Tetragonal WTcO6 from first principles

This crystal was modelled from ReTcO6 (P4/m; itself made from ReO3 by substitution) by replacing Re by W.

How was it computed?
VASP relaxed the cell in PBEsol, with PBE PAW potentials (O, Tc_pv, W_sv), a 520 eV cutoff, Gaussian smearing of 0.1 eV. A copy was also relaxed with the machine-learned potential PET-OMat-S.

Computing times, on virtual CPUs of a shared server
Method | k-points | One run
PBEsol (VASP) | 8×8×11 | 3 min on 2 CPUs
LAK (VASP) | 8×8×11 | 6.8 min on 4 CPUs
PET-OMat-S | n/a | under 1 s on 1 CPU
One run is the wall time to compute the 8-atom cell from scratch, at fixed geometry with those k-points, plus any analysis of its bands, orbitals and charges, which differs between methods.

The density of states is a broadened average over interpolated bands, and can be 20% or more from the value at the Fermi level itself.

Where are the atoms?
Tetragonal, P4/mmm (No. 123), with a = 5.326 Å, c = 3.768 Å
O 4k (0.253, 0.253, 1/2), 1c (1/2, 1/2, 0), 1a (0, 0, 0)
Tc 1d (1/2, 1/2, 1/2)
W 1b (0, 0, 1/2)

What is known of its stability?
At 0 K, PET-OMat-S finds it unstable, with imaginary vibration at the zone centre (down to 97i cm⁻¹).

What does the calculation predict?
Formation energy (eV/atom): PBEsol gives −1.833
Volume per atom (Å³): PBEsol gives 13.36, PET-OMat-S gives 13.84
Bulk modulus (GPa): PET-OMat-S gives 211
Density of states at E_F (states/eV per atom): PBEsol gives 0.19

It has no band gap in PBEsol, and the states at the Fermi level are mainly Tc d and O p.